Computed properties of TiV3C4 (Pmm2)

TiV3C4 was derived from TiSi3C4 (Pmm2; itself made from SiC by substitution) by replacing Si by V.

The geometry is from r2SCAN (our DFT code, 500 eV cutoff) under symmetry constraints. Values from the hybrid HSE06 (our DFT code), PBEsol (our DFT code) and the machine-learned potential PET-MAD-S 1.6 follow a separate relaxation.

Computing times, on virtual CPUs of a shared AMD EPYC server
Method | k-points | One run
r2SCAN (our DFT code) | 11×6×8 | 62 s on 1 CPU
PBEsol (our DFT code) | 11×6×8 | 42 s on 1 CPU
r2SCAN+rVV10 (our DFT code) | 11×6×8 | 41 s on 1 CPU
r2SCAN-L (VASP) | 11×6×8 | not given
HSE06 (our DFT code) | 10×6×8 | 57 s on 6 CPUs
PET-MAD-S 1.6 | n/a | under 1 s on 1 CPU
One run is the wall time to compute the 8-atom cell from scratch, at fixed geometry with those k-points, plus any analysis of its bands, orbitals and charges, which differs between methods.

The formation energy's elemental references include diamond-cubic C. HSE06 tends to make a metal's bands too wide and its moments too large, so a GGA is often nearer to measurement. The density of states is a broadened average over interpolated bands, and can be 20% or more from the value at the Fermi level itself.

The crystal is orthorhombic, Pmm2 (No. 25), with a = 3.211 Å, b = 6.433 Å, c = 4.540 Å. Its sites are C 2g (0, 0.260, 0.991), 1d (1/2, 1/2, 0.491), 1c (1/2, 0, 0.528); V 2h (1/2, 0.255, 0.749), 1b (0, 1/2, 0.245); Ti 1a (0, 0, 0.254).

Property | Method and value
Formation energy (eV/atom) | r2SCAN gives −0.138, HSE06 gives −0.084, PBEsol gives 0.052, PET-MAD-S 1.6 gives −0.149
Volume per atom (Å³) | r2SCAN gives 11.72, HSE06 gives 11.50, PBEsol gives 11.51, PET-MAD-S 1.6 gives 11.86
Bulk modulus (GPa) | PBEsol gives 210, PET-MAD-S 1.6 gives 193
Density of states within 0.4 eV of E_F (states/eV per atom) | r2SCAN gives 0.55, HSE06 gives 0.34, PBEsol gives 0.61
Shear modulus (GPa) | PBEsol gives 65, PET-MAD-S 1.6 gives 80
Debye temperature from elasticity (K) | PBEsol gives 564, PET-MAD-S 1.6 gives 628

It has no band gap in r2SCAN, and the states at the Fermi level are mainly V d. It has none in HSE06 either.

At 0 K, r2SCAN finds no imaginary vibration at the zone centre.